Relaxed structures: Al4ZrTi2O12

A uniaxial stress strained Al4ZrTi2O12 along [11-20]. Positive strain is tensile. Indices refer to the conventional cell of the ordered crystal (R-3). The atoms and the rest of the lattice relaxed, so that the only stress is the imposed one.

Al4ZrTi2O12 (R-3), relaxed in r2SCAN (VASP):
{"group": "R-3", "cell": {"a": 4.88, "c": 26.999}, "sites": [["Al", "6c", 0, 0, 0.1566], ["Al", "6c", 0, 0, 0.2534], ["O", "18f", 0.0014, 0.6544, 0.0469], ["O", "18f", 0.0038, 0.3048, 0.7936], ["Ti", "6c", 0, 0, 0.4186], ["Zr", "3a", 0, 0, 0]]}

Al4ZrTi2O12 (R-3), -3% uniaxial strain along [11-20], relaxed in r2SCAN (VASP):
{"group": "P-1", "cell": {"a": 4.734, "b": 4.883, "c": 9.475, "alpha": 90.82, "beta": 104.2, "gamma": 118.97}, "sites": [["Al", "2i", 0.3183, 0.1607, 0.4707], ["Al", "2i", 0.4987, 0.7519, 0.2408], ["O", "2i", 0.1023, 0.3951, 0.1413], ["O", "2i", 0.1053, 0.9052, 0.62], ["O", "2i", 0.2447, 0.3007, 0.8589], ["O", "2i", 0.2877, 0.799, 0.3815], ["O", "2i", 0.4108, 0.5091, 0.6179], ["O", "2i", 0.4452, 0.0482, 0.1409], ["Ti", "2i", 0.1623, 0.5844, 0.7439], ["Zr", "1a", 0, 0, 0]]}

Al4ZrTi2O12 (R-3), -3% uniaxial strain along [11-20], relaxed in PBEsol (Quantum ESPRESSO):
{"group": "P-1", "cell": {"a": 4.736, "b": 4.887, "c": 9.468, "alpha": 90.84, "beta": 104.2, "gamma": 118.96}, "sites": [["Al", "2i", 0.3181, 0.1605, 0.47], ["Al", "2i", 0.4984, 0.7516, 0.2403], ["O", "2i", 0.1002, 0.3927, 0.1404], ["O", "2i", 0.1062, 0.9033, 0.6205], ["O", "2i", 0.2431, 0.301, 0.8598], ["O", "2i", 0.2853, 0.7964, 0.381], ["O", "2i", 0.4087, 0.5086, 0.6184], ["O", "2i", 0.4444, 0.0495, 0.1399], ["Ti", "2i", 0.1634, 0.5852, 0.7451], ["Zr", "1a", 0, 0, 0]]}

Al4ZrTi2O12 (R-3), -1.5% uniaxial strain along [11-20], relaxed in r2SCAN (VASP):
{"group": "P-1", "cell": {"a": 4.807, "b": 4.881, "c": 9.453, "alpha": 90.4, "beta": 104.61, "gamma": 119.5}, "sites": [["Al", "2i", 0.3157, 0.1585, 0.4702], ["Al", "2i", 0.4958, 0.7491, 0.2403], ["O", "2i", 0.097, 0.3937, 0.141], ["O", "2i", 0.1067, 0.9054, 0.6196], ["O", "2i", 0.2486, 0.3005, 0.8591], ["O", "2i", 0.2871, 0.7982, 0.3812], ["O", "2i", 0.4137, 0.5102, 0.6186], ["O", "2i", 0.4427, 0.0482, 0.1409], ["Ti", "2i", 0.1627, 0.5829, 0.7439], ["Zr", "1a", 0, 0, 0]]}

Al4ZrTi2O12 (R-3), -1.5% uniaxial strain along [11-20], relaxed in PBEsol (Quantum ESPRESSO):
{"group": "P-1", "cell": {"a": 4.809, "b": 4.884, "c": 9.446, "alpha": 90.41, "beta": 104.62, "gamma": 119.49}, "sites": [["Al", "2i", 0.3153, 0.1583, 0.4695], ["Al", "2i", 0.4954, 0.7488, 0.2397], ["O", "2i", 0.0947, 0.3913, 0.1401], ["O", "2i", 0.1075, 0.9036, 0.62], ["O", "2i", 0.247, 0.3006, 0.86], ["O", "2i", 0.2847, 0.7955, 0.3807], ["O", "2i", 0.4116, 0.5098, 0.6191], ["O", "2i", 0.4419, 0.0497, 0.1399], ["Ti", "2i", 0.1636, 0.5834, 0.7451], ["Zr", "1a", 0, 0, 0]]}

Al4ZrTi2O12 (R-3), +1.5% uniaxial strain along [11-20], relaxed in r2SCAN (VASP):
{"group": "P-1", "cell": {"a": 4.881, "b": 4.881, "c": 9.395, "alpha": 75.12, "beta": 75.0, "gamma": 60.98}, "sites": [["Al", "2i", 0.1558, 0.1584, 0.5307], ["Al", "2i", 0.2536, 0.2518, 0.239], ["O", "2i", 0.0451, 0.395, 0.8595], ["O", "2i", 0.0922, 0.7999, 0.6197], ["O", "2i", 0.2041, 0.5094, 0.3811], ["O", "2i", 0.3031, 0.948, 0.1404], ["O", "2i", 0.3907, 0.7013, 0.8595], ["O", "2i", 0.4882, 0.0952, 0.6196], ["Ti", "2i", 0.4175, 0.4181, 0.7443], ["Zr", "1a", 0, 0, 0]]}

Al4ZrTi2O12 (R-3), +1.5% uniaxial strain along [11-20], relaxed in PBEsol (Quantum ESPRESSO):
{"group": "P-1", "cell": {"a": 4.883, "b": 4.883, "c": 9.387, "alpha": 75.1, "beta": 74.98, "gamma": 60.99}, "sites": [["Al", "2i", 0.1555, 0.1583, 0.5315], ["Al", "2i", 0.2539, 0.2519, 0.2385], ["O", "2i", 0.0466, 0.3926, 0.8603], ["O", "2i", 0.0941, 0.7973, 0.6202], ["O", "2i", 0.2067, 0.5091, 0.3807], ["O", "2i", 0.3032, 0.9463, 0.1395], ["O", "2i", 0.3882, 0.7012, 0.8604], ["O", "2i", 0.4886, 0.0969, 0.6201], ["Ti", "2i", 0.4171, 0.4176, 0.7454], ["Zr", "1a", 0, 0, 0]]}

Al4ZrTi2O12 (R-3), +3% uniaxial strain along [11-20], relaxed in r2SCAN (VASP):
{"group": "P-1", "cell": {"a": 4.883, "b": 4.885, "c": 9.36, "alpha": 75.22, "beta": 75.0, "gamma": 61.94}, "sites": [["Al", "2i", 0.1549, 0.1601, 0.5312], ["Al", "2i", 0.2536, 0.2505, 0.2384], ["O", "2i", 0.0425, 0.3968, 0.8596], ["O", "2i", 0.0896, 0.8024, 0.6202], ["O", "2i", 0.206, 0.5077, 0.3814], ["O", "2i", 0.3055, 0.9451, 0.14], ["O", "2i", 0.3893, 0.7019, 0.8599], ["O", "2i", 0.487, 0.0962, 0.6201], ["Ti", "2i", 0.4168, 0.417, 0.7447], ["Zr", "1a", 0, 0, 0]]}

Al4ZrTi2O12 (R-3), +3% uniaxial strain along [11-20], relaxed in PBEsol (Quantum ESPRESSO):
{"group": "P-1", "cell": {"a": 4.884, "b": 4.885, "c": 9.351, "alpha": 75.22, "beta": 74.98, "gamma": 61.96}, "sites": [["Al", "2i", 0.1544, 0.1601, 0.532], ["Al", "2i", 0.2542, 0.2505, 0.2378], ["O", "2i", 0.0436, 0.3947, 0.8605], ["O", "2i", 0.0914, 0.8, 0.6206], ["O", "2i", 0.2085, 0.5073, 0.3809], ["O", "2i", 0.306, 0.943, 0.1391], ["O", "2i", 0.3862, 0.7026, 0.8606], ["O", "2i", 0.4874, 0.0981, 0.6206], ["Ti", "2i", 0.4162, 0.4163, 0.7458], ["Zr", "1a", 0, 0, 0]]}

Al4ZrTi2O12 (R-3), +3% uniaxial strain along [11-20], other dimensions held, relaxed in r2SCAN (VASP):
{"group": "P-1", "cell": {"a": 4.917, "b": 4.917, "c": 9.431, "alpha": 75.12, "beta": 75.12, "gamma": 61.48}, "sites": [["Al", "2i", 0.1549, 0.1595, 0.5313], ["Al", "2i", 0.2537, 0.2508, 0.2392], ["O", "2i", 0.0449, 0.3951, 0.8589], ["O", "2i", 0.0898, 0.8018, 0.62], ["O", "2i", 0.2052, 0.5079, 0.3812], ["O", "2i", 0.3032, 0.9466, 0.1408], ["O", "2i", 0.3899, 0.7019, 0.8591], ["O", "2i", 0.4872, 0.0959, 0.6201], ["Ti", "2i", 0.4169, 0.4174, 0.7449], ["Zr", "1a", 0, 0, 0]]}

Al4ZrTi2O12 (R-3), +3% uniaxial strain along [11-20], other dimensions held, relaxed in PBEsol (Quantum ESPRESSO):
{"group": "P-1", "cell": {"a": 4.919, "b": 4.919, "c": 9.423, "alpha": 75.1, "beta": 75.1, "gamma": 61.48}, "sites": [["Al", "2i", 0.1545, 0.1594, 0.5321], ["Al", "2i", 0.2541, 0.251, 0.2387], ["O", "2i", 0.0463, 0.3926, 0.8598], ["O", "2i", 0.0916, 0.7992, 0.6205], ["O", "2i", 0.2077, 0.5076, 0.3807], ["O", "2i", 0.3034, 0.9448, 0.1399], ["O", "2i", 0.387, 0.7021, 0.86], ["O", "2i", 0.4875, 0.0976, 0.6207], ["Ti", "2i", 0.4165, 0.4169, 0.7461], ["Zr", "1a", 0, 0, 0]]}
